Relaxed structures: CsRb3Cu2As2

The amount of Sn in CsRb3Cu2As2 was varied, by putting it in place of one As atom (9-fold site) in cells of 32 and 16 atoms. In each cell the atoms and the lattice relaxed.

Sn substituting for As (9-fold site) in CsRb3Cu2As2 (Pm), 12.5% Sn, spin-polarized, relaxed in HSE06:
32
Lattice="4.175 6.414 6.553 -4.175 6.414 -6.553 -8.6077 0 6.6832" pbc="T T T"
As -3.689 6.463 -2.651
Cu -2.91 4.849 -1.126
Cu -2.883 8.049 -1.11
Cs -12.584 6.451 0.11
Cs -6.227 6.505 0.062
As -2.083 3.207 0.339
As -2.06 9.621 0.43
Rb -5.215 3.207 2.11
Rb -2.742 0.02 2.156
Rb 1.147 3.207 2.177
Rb -2.742 6.394 2.156
Rb -9.163 6.492 2.275
Rb -5.219 9.621 2.282
Rb 1.06 9.621 2.314
As -5.957 6.161 3.794
As 0.486 6.365 3.902
Rb -1.758 3.207 4.343
Rb -8.132 3.207 4.374
Rb -1.731 9.621 4.354
Rb -8.033 9.621 4.541
Cu -5.071 7.688 5.276
Cu -5.071 11.554 5.276
Cu 1.292 4.779 5.443
Cu 1.265 7.979 5.426
Cu -5.108 1.694 5.46
Cu -5.108 4.72 5.46
Cs -2.052 6.323 6.615
Cs -8.409 6.377 6.663
Sn -4.541 9.621 6.856
As -4.274 3.207 7.054
Rb -4.988 6.336 8.828
As -1.782 6.667 10.347

Sn substituting for As (9-fold site) in CsRb3Cu2As2 (Pm), 12.5% Sn, spin-polarized, relaxed in PBEsol:
32
Lattice="4.1014 6.2066 6.4599 -4.1014 6.2066 -6.4599 -8.478 0 6.6023" pbc="T T T"
As -3.625 6.272 -2.63
Cu -2.859 4.717 -1.089
Cu -2.834 7.808 -1.08
Cs -12.394 6.243 0.128
Cs -6.1 6.32 0.064
As -2.035 3.103 0.361
As -2.016 9.31 0.481
Rb -5.148 3.103 2.048
Rb -2.717 0.014 2.139
Rb 1.156 3.103 2.15
Rb -2.717 6.193 2.139
Rb -9.035 6.279 2.201
Rb -5.134 9.31 2.316
Rb 1.043 9.31 2.314
As -5.929 5.963 3.711
As 0.477 6.141 3.83
Rb -8.046 3.103 4.322
Rb -1.719 3.103 4.272
Rb -1.701 9.31 4.326
Rb -7.89 9.31 4.537
Cu -4.949 7.35 5.236
Cu -4.949 11.27 5.236
Cu -5.038 1.619 5.366
Cu -5.038 4.588 5.366
Cu 1.268 4.606 5.38
Cu 1.242 7.696 5.371
Cs -1.999 6.093 6.524
Cs -8.293 6.171 6.588
Sn -4.496 9.31 6.739
As -4.192 3.103 6.934
Rb -4.934 6.134 8.661
As -1.828 6.45 10.171

Sn substituting for As (9-fold site) in CsRb3Cu2As2 (Pm), 12.5% Sn, spin-polarized, relaxed in r2SCAN:
32
Lattice="4.078 6.3079 6.5714 -4.078 6.3079 -6.5714 -8.5268 0 6.778" pbc="T T T"
As -3.579 6.378 -2.651
Cu -2.859 4.786 -1.113
Cu -2.834 7.947 -1.097
Cs -6.084 6.424 0.093
Cs -12.374 6.345 0.179
As -2.092 3.154 0.357
As -2.071 9.462 0.491
Rb -5.207 3.154 2.135
Rb -2.692 0.015 2.159
Rb 1.093 3.154 2.21
Rb -2.692 6.293 2.159
Rb -9.029 6.391 2.287
Rb -5.196 9.462 2.405
Rb 1.003 9.462 2.378
As -5.886 6.068 3.83
As 0.499 6.237 3.921
Rb -1.801 3.154 4.376
Rb -1.752 9.462 4.436
Rb -8.085 3.154 4.464
Rb -7.979 9.462 4.664
Cu -4.998 7.517 5.359
Cu -4.998 11.407 5.359
Cu -5.07 1.646 5.505
Cu -5.07 4.662 5.505
Cu 1.244 4.669 5.474
Cu 1.219 7.829 5.458
Cs -2.006 6.192 6.664
Cs -8.296 6.271 6.751
Sn -4.578 9.462 6.915
As -4.297 3.154 7.1
Rb -4.951 6.225 8.859
As -1.808 6.548 10.401

Sn substituting for As (9-fold site) in CsRb3Cu2As2 (Pm), 25% Sn, spin-polarized, relaxed in HSE06:
16
Lattice="-4.209 0 -6.5776 6.427 6.5446 -0.0543 6.427 -6.5446 -0.0543" pbc="T T T"
Sn 0.019 3.272 -6.382
As 0.1 -3.272 -6.21
Rb 3.336 -3.272 -4.481
Rb 5.88 0.081 -4.486
Rb -0.547 -0.081 -4.432
Rb 3.421 3.272 -4.307
As 9.109 0.227 -2.886
As 2.682 -0.227 -2.832
Rb 7.008 3.272 -2.346
Rb 6.901 -3.272 -2.235
Cu 9.921 -1.34 -1.386
Cu 3.494 1.34 -1.332
Cu 3.52 -1.705 -1.194
Cu 9.947 1.705 -1.248
Cs 6.619 -0.024 -0.059
Cs 0.192 0.024 -0.005

Sn substituting for As (9-fold site) in CsRb3Cu2As2 (Pm), 25% Sn, spin-polarized, relaxed in PBEsol:
16
Lattice="-4.1578 0 -6.458 6.3476 6.3294 -0.0523 6.3476 -6.3294 -0.0523" pbc="T T T"
Cs -3.982 0.019 -6.457
Cs 2.365 -0.019 -6.51
Sn 0.034 3.165 -6.267
As 0.113 -3.165 -6.127
Rb 3.327 -3.165 -4.388
Rb -0.576 -0.068 -4.363
Rb 5.771 0.068 -4.416
Rb 3.4 3.165 -4.208
As 8.937 0.198 -2.872
As 2.589 -0.198 -2.819
Rb 6.931 3.165 -2.287
Rb 6.886 -3.165 -2.172
Cu 9.824 -1.235 -1.325
Cu 3.477 1.235 -1.273
Cu 3.477 -1.591 -1.176
Cu 9.825 1.591 -1.229

Sn substituting for As (9-fold site) in CsRb3Cu2As2 (Pm), 25% Sn, spin-polarized, relaxed in r2SCAN:
16
Lattice="-4.1097 0 -6.5752 6.3403 6.4541 -0.0959 6.3403 -6.4541 -0.0959" pbc="T T T"
Sn 0.026 3.227 -6.403
As 0.082 -3.227 -6.244
Rb 5.844 0.084 -4.587
Rb 3.297 -3.227 -4.506
Rb -0.496 -0.084 -4.491
Rb 3.372 3.227 -4.281
As 9.027 0.212 -2.977
As 2.687 -0.212 -2.881
Rb 6.915 3.227 -2.363
Rb 6.808 -3.227 -2.258
Cu 9.805 -1.3 -1.438
Cu 3.465 1.3 -1.342
Cu 9.826 1.655 -1.325
Cu 3.486 -1.655 -1.23
Cs 6.562 -0.011 -0.112
Cs 0.222 0.011 -0.016
